Crystal record: Hf3Ta2NbC6 (P-3m1)

Hf3Ta2NbC6 was derived from Ti3Ta2NbC6 (P-3m1; itself made from TiTaC2 by substitution) by replacing Ti by Hf.

Our DFT code relaxed the cell in r2SCAN, with our DFT code's soft PAW datasets, plane waves to 500 eV, Gaussian smearing of 0.1 eV. A copy was also relaxed with PBEsol (our DFT code).

Computing times, on virtual CPUs of a shared AMD EPYC server
Method | k-points | One run
r2SCAN (our DFT code) | 11×11×2 | 51 s on 1 CPU
PBEsol (our DFT code) | 11×11×2 | 32 s on 1 CPU
mBEEF (VASP) | 11×11×2 | not given
rSCAN (VASP) | 11×11×2 | not given
HSE06 (our DFT code) | 10×10×2 | 39 s on 6 CPUs
HSE12+SOC (our DFT code) | 10×10×2 | 3 min on 16 CPUs
One run is the wall time to compute the 12-atom cell from scratch, at fixed geometry with those k-points, plus any analysis of its bands, orbitals and charges, which differs between methods.

The formation energy's elemental references include diamond-cubic C. The resistivity is only the part that phonons cause in a perfect, ordered crystal, by the Boltzmann equation with harmonic phonons and no thermal expansion. In tests, half of 74 compounds measured 1.1 to 2 times r2SCAN's value, or 1.2 to 2.1 times PBEsol's, in part from their defects. A quarter measured more, carbides often several times as much, and a few about a third less than was computed. Spin-orbit coupling is left out, and can matter with Hf or Ta: in tests with Ta, W, Re, Ir and Pt, leaving it out put the resistivity 4 to 36% low. The mean over directions is the inverse of the mean conductivity, and is near a polycrystal's value.

data_Hf3Ta2NbC6
_symmetry_space_group_name_H-M 'P-3m1'
_symmetry_Int_Tables_number 164
_cell_length_a 3.212
_cell_length_b 3.212
_cell_length_c 15.791
_cell_angle_alpha 90
_cell_angle_beta 90
_cell_angle_gamma 120
loop_
_atom_site_label
_atom_site_fract_x
_atom_site_fract_y
_atom_site_fract_z
C1 0.3333 0.6667 0.4134
C2 0.6667 0.3333 0.0814
C3 0 0 0.2536
Hf1 0.3333 0.6667 0.1663
Hf2 0 0 0.5
Nb1 0 0 0
Ta1 0.6667 0.3333 0.3338

Property | r2SCAN | PBEsol
Formation energy (eV/atom) | −0.970 | −0.873
Volume per atom (Å³) | 11.75 | 11.53
Resistivity from phonons at 300 K (mean over directions), in μΩ cm | 20.4 | 17.2
Bulk modulus (GPa) | n/a | 293

It has no band gap in r2SCAN. It has none in HSE06 or HSE12+SOC either.

At 0 K, r2SCAN finds no imaginary vibration in a supercell of 600 atoms.